Relaxed structures: LiPdAl2

In LiPdAl2, every Pd atom was replaced by Ni, Cu or Pt. Each began in the structure of LiPdAl2, and the atoms and the lattice relaxed within its symmetry.

LiPdAl2 (Fm-3m), relaxed in WC (GPAW):
{"group": "Fm-3m", "cell": {"a": 6.069}, "sites": [["Al", "8c", 0.25, 0.25, 0.25], ["Li", "4a", 0, 0, 0], ["Pd", "4b", 0, 0, 0.5]]}

LiNiAl2 (Fm-3m), relaxed in WC (GPAW):
{"group": "Fm-3m", "cell": {"a": 5.853}, "sites": [["Al", "8c", 0.25, 0.25, 0.25], ["Li", "4a", 0, 0, 0], ["Ni", "4b", 0, 0, 0.5]]}

LiCuAl2 (Fm-3m), relaxed in PBEsol (VASP):
{"group": "Fm-3m", "cell": {"a": 5.988}, "sites": [["Al", "8c", 0.25, 0.25, 0.25], ["Cu", "4b", 0, 0, 0.5], ["Li", "4a", 0, 0, 0]]}

LiCuAl2 (Fm-3m), relaxed in WC (GPAW):
{"group": "Fm-3m", "cell": {"a": 6.011}, "sites": [["Al", "8c", 0.25, 0.25, 0.25], ["Cu", "4b", 0, 0, 0.5], ["Li", "4a", 0, 0, 0]]}

LiCuAl2 (Fm-3m), relaxed in r2SCAN (GPAW):
{"group": "Fm-3m", "cell": {"a": 5.996}, "sites": [["Al", "8c", 0.25, 0.25, 0.25], ["Cu", "4b", 0, 0, 0.5], ["Li", "4a", 0, 0, 0]]}

LiCuAl2 (Fm-3m), relaxed in LDA (SIESTA):
{"group": "Fm-3m", "cell": {"a": 5.93}, "sites": [["Al", "8c", 0.25, 0.25, 0.25], ["Cu", "4b", 0, 0, 0.5], ["Li", "4a", 0, 0, 0]]}

LiPtAl2 (Fm-3m), relaxed in WC (GPAW):
{"group": "Fm-3m", "cell": {"a": 6.062}, "sites": [["Al", "8c", 0.25, 0.25, 0.25], ["Li", "4a", 0, 0, 0], ["Pt", "4b", 0, 0, 0.5]]}

LiCuAl2 (Fm-3m), held on the lattice of LiPdAl2, relaxed in PBEsol (VASP):
{"group": "Fm-3m", "cell": {"a": 6.048}, "sites": [["Al", "8c", 0.25, 0.25, 0.25], ["Cu", "4b", 0, 0, 0.5], ["Li", "4a", 0, 0, 0]]}

LiCuAl2 (Fm-3m), held on the lattice of LiPdAl2, relaxed in WC (GPAW):
{"group": "Fm-3m", "cell": {"a": 6.069}, "sites": [["Al", "8c", 0.25, 0.25, 0.25], ["Cu", "4b", 0, 0, 0.5], ["Li", "4a", 0, 0, 0]]}

LiCuAl2 (Fm-3m), held on the lattice of LiPdAl2, relaxed in r2SCAN (GPAW):
{"group": "Fm-3m", "cell": {"a": 6.072}, "sites": [["Al", "8c", 0.25, 0.25, 0.25], ["Cu", "4b", 0, 0, 0.5], ["Li", "4a", 0, 0, 0]]}

LiCuAl2 (Fm-3m), held on the lattice of LiPdAl2, relaxed in LDA (SIESTA):
{"group": "Fm-3m", "cell": {"a": 5.999}, "sites": [["Al", "8c", 0.25, 0.25, 0.25], ["Cu", "4b", 0, 0, 0.5], ["Li", "4a", 0, 0, 0]]}
